Crystal record: Co4Pt2Al3Ga3 (Pmmm)

This crystal was derived from Ru2PtGa3 (P4/mmm) by replacing Ru by Co, then making a 1 + 1 superlattice of Ga and Al (100) planes (on the ordered crystal's own axes).

Structure relaxed by r2SCAN in the program VASP. Also run on that structure: r2SCAN-L (VASP). Relaxed separately: PBEsol (VASP) and the machine-learned potential SevenNet-0.

Computing times, on virtual CPUs of a shared Intel Xeon server
Method | k-points | One run
r2SCAN (VASP) | 11×5×3 | not given
r2SCAN (GPAW) | 11×5×3 | 9.8 min on 8 CPUs
PBEsol (VASP) | 11×5×3 | not given
r2SCAN-L (VASP) | 11×5×3 | not given
SevenNet-0 | n/a | under 1 s on 1 CPU
One run is the wall time to compute the 12-atom cell from scratch, at fixed geometry with those k-points, plus any analysis of its bands, orbitals and charges, which differs between methods.

The properties listed below are for a state with no moment on Co. r2SCAN-L is an orbital-free form of r2SCAN, which takes the density's Laplacian in place of the kinetic energy density. The density of states is a broadened average over interpolated bands, and can be 20% or more from the value at the Fermi level itself. The k-mesh alone can make changes of about 3% in the density of states, so its trend here is hardly resolved.

Property | r2SCAN | PBEsol | SevenNet-0 | r2SCAN-L
Formation energy (eV/atom) | −0.498 | −0.565 | −0.582 | n/a
Volume per atom (Å³) | 12.45 | 12.39 | 12.91 | n/a
Bulk modulus (GPa) | n/a | 200 | 168 | n/a
Density of states within 0.4 eV of E_F (states/eV per atom) | 0.36 | 0.41 | n/a | 0.40
Shear modulus (GPa) | n/a | 88 | 35 | n/a
Debye temperature from elasticity (K) | n/a | 421 | 271 | n/a

It has no band gap in r2SCAN, and the states at the Fermi level are mainly Co d.

At 0 K, PBEsol finds no imaginary vibration at the zone centre.

{"space_group": "Pmmm (No. 47)", "abc_angstrom": [2.791, 5.572, 9.609], "angles": [90, 90, 90], "sites": [["Al", "1h", 0.5, 0.5, 0.5], ["Ga", "1d", 0.5, 0, 0.5], ["Al", "2t", 0.5, 0.5, 0.1904], ["Ga", "2s", 0.5, 0, 0.1941], ["Co", "4u", 0, 0.2506, 0.3459], ["Pt", "2m", 0, 0.2514, 0]]}